Relaxed structures: AgCu2AlS4

In AgCu2AlS4, one Al atom in 4 was replaced by Ni or Cd. All runs used one cell of 32 atoms, in which the atoms and the lattice relaxed.

AgCu2AlS4 (I-42m), relaxed in SOGGA11 (VASP):
{"group": "I-42m", "cell": {"a": 5.566, "c": 10.039}, "sites": [["Ag", "2a", 0, 0, 0], ["Al", "2b", 0, 0, 0.5], ["Cu", "4d", 0, 0.5, 0.25], ["S", "8i", 0.2306, 0.2306, 0.6332]]}

Ni substituting for Al in AgCu2AlS4 (I-42m), 1 in 4, relaxed in r2SCAN (VASP):
{"group": "I-4m2", "cell": {"a": 7.659, "c": 20.545}, "sites": [["Ag", "4e", 0, 0, 0.2474], ["Ag", "4f", 0, 0.5, 0.506], ["Al", "2a", 0, 0, 0], ["Al", "2c", 0, 0.5, 0.25], ["Al", "2d", 0, 0.5, 0.75], ["Cu", "16j", 0.2461, 0.2485, 0.6234], ["Ni", "2b", 0, 0, 0.5], ["S", "8i", 0, 0.2191, 0.5649], ["S", "8i", 0, 0.2361, 0.0652], ["S", "8i", 0, 0.2655, 0.316], ["S", "8i", 0, 0.2714, 0.8192]]}

Ni substituting for Al in AgCu2AlS4 (I-42m), 1 in 4, relaxed in PBEsol (VASP):
{"group": "I-4m2", "cell": {"a": 7.567, "c": 20.569}, "sites": [["Ag", "4e", 0, 0, 0.2473], ["Ag", "4f", 0, 0.5, 0.5061], ["Al", "2a", 0, 0, 0], ["Al", "2c", 0, 0.5, 0.25], ["Al", "2d", 0, 0.5, 0.75], ["Cu", "16j", 0.2464, 0.2484, 0.6233], ["Ni", "2b", 0, 0, 0.5], ["S", "8i", 0, 0.2207, 0.5646], ["S", "8i", 0, 0.2395, 0.0654], ["S", "8i", 0, 0.2621, 0.3163], ["S", "8i", 0, 0.2683, 0.8196]]}

Ni substituting for Al in AgCu2AlS4 (I-42m), 1 in 4, relaxed in SOGGA11 (VASP):
{"group": "I-4m2", "cell": {"a": 7.864, "c": 19.803}, "sites": [["Ag", "4e", 0, 0, 0.247], ["Ag", "4f", 0, 0.5, 0.5082], ["Al", "2a", 0, 0, 0], ["Al", "2c", 0, 0.5, 0.25], ["Al", "2d", 0, 0.5, 0.75], ["Cu", "16j", 0.247, 0.2482, 0.6235], ["Ni", "2b", 0, 0, 0.5], ["S", "8i", 0, 0.2182, 0.5655], ["S", "8i", 0, 0.236, 0.0648], ["S", "8i", 0, 0.2672, 0.3159], ["S", "8i", 0, 0.2728, 0.8193]]}

Cd substituting for Al in AgCu2AlS4 (I-42m), 1 in 4, relaxed in r2SCAN (VASP):
{"group": "I-4m2", "cell": {"a": 7.667, "c": 21.169}, "sites": [["Ag", "4e", 0, 0, 0.2547], ["Ag", "4f", 0, 0.5, 0.5011], ["Al", "2a", 0, 0, 0], ["Al", "2c", 0, 0.5, 0.25], ["Al", "2d", 0, 0.5, 0.75], ["Cd", "2b", 0, 0, 0.5], ["Cu", "16j", 0.2452, 0.2469, 0.8729], ["S", "8i", 0, 0.2333, 0.0661], ["S", "8i", 0, 0.2529, 0.5747], ["S", "8i", 0, 0.2624, 0.8131], ["S", "8i", 0, 0.2713, 0.3172]]}

Cd substituting for Al in AgCu2AlS4 (I-42m), 1 in 4, relaxed in PBEsol (VASP):
{"group": "I-4m2", "cell": {"a": 7.585, "c": 21.126}, "sites": [["Ag", "4e", 0, 0, 0.2541], ["Ag", "4f", 0, 0.5, 0.5011], ["Al", "2a", 0, 0, 0], ["Al", "2c", 0, 0.5, 0.25], ["Al", "2d", 0, 0.5, 0.75], ["Cd", "2b", 0, 0, 0.5], ["Cu", "16j", 0.2457, 0.2466, 0.873], ["S", "8i", 0, 0.2366, 0.0664], ["S", "8i", 0, 0.2542, 0.5742], ["S", "8i", 0, 0.2597, 0.8138], ["S", "8i", 0, 0.268, 0.3175]]}

Cd substituting for Al in AgCu2AlS4 (I-42m), 1 in 4, relaxed in SOGGA11 (VASP):
{"group": "I-4m2", "cell": {"a": 7.809, "c": 20.823}, "sites": [["Ag", "4e", 0, 0, 0.259], ["Ag", "4f", 0, 0.5, 0.5017], ["Al", "2a", 0, 0, 0], ["Al", "2c", 0, 0.5, 0.25], ["Al", "2d", 0, 0.5, 0.75], ["Cd", "2b", 0, 0, 0.5], ["Cu", "16j", 0.2427, 0.2439, 0.8721], ["S", "8i", 0, 0.2317, 0.0655], ["S", "8i", 0, 0.2532, 0.5765], ["S", "8i", 0, 0.2605, 0.811], ["S", "8i", 0, 0.2759, 0.3183]]}
